SbB7P8 (Imm2)

SbB7P8 was derived from AlB7N8 (Imm2; itself made from BN by substitution) by replacing N by P, then replacing Al by Sb.

How was it computed?
PBE+D3(BJ): plane-wave DFT (VASP), gave the structure

Computing times, on virtual CPUs of a shared server
Method | k-points | One run
PBE+D3(BJ) (VASP) | 9×9×9 | 3 min on 8 CPUs
One run is the wall time to compute the 16-atom cell from scratch, at fixed geometry with those k-points, plus any analysis of its bands, orbitals and charges, which differs between methods.

A machine-learned potential finds that this structure, once disturbed, distorts and gains at least 620 meV per atom. The density of states is a broadened average over interpolated bands, and can be 20% or more from the value at the Fermi level itself. The formation energy's elemental references include orthorhombic P.

Where are the atoms?
The crystal is orthorhombic (Imm2). Its primitive cell in POSCAR format:
SbB7P8
1.0
-3.3309 0 0
0 0 -5.8057
1.6654 -13.5457 -2.9028
B P Sb
7 8 1
Direct
0 0.0061 0
0.1228 0.1986 0.2456
0.6236 0.6987 0.2473
0.7501 0.234 0.5001
0.8772 0.4442 0.7544
0.2499 0.7341 0.4999
0.3764 0.946 0.7527
0 0.303 0
0.6229 0.0323 0.2458
0.5 0.9519 0
0.1216 0.5339 0.2432
0.7497 0.5674 0.4994
0.3771 0.2781 0.7542
0.2503 0.0668 0.5006
0.8784 0.7772 0.7568
0.5 0.5612 0

What is known of its stability?
In PBE+D3(BJ) it is unstable against its elements.

What does the calculation predict?
Method | Formation energy (eV/atom) | Volume per atom (Å³) | Density of states within 0.4 eV of E_F (states/eV per atom)
PBE+D3(BJ) | 0.457 | 16.37 | 0.22

It has no band gap in PBE+D3(BJ), and the states at the Fermi level are mainly B p and P p. The tight-binding model GFN1-xTB has no result, as it relaxes the crystal to another structure.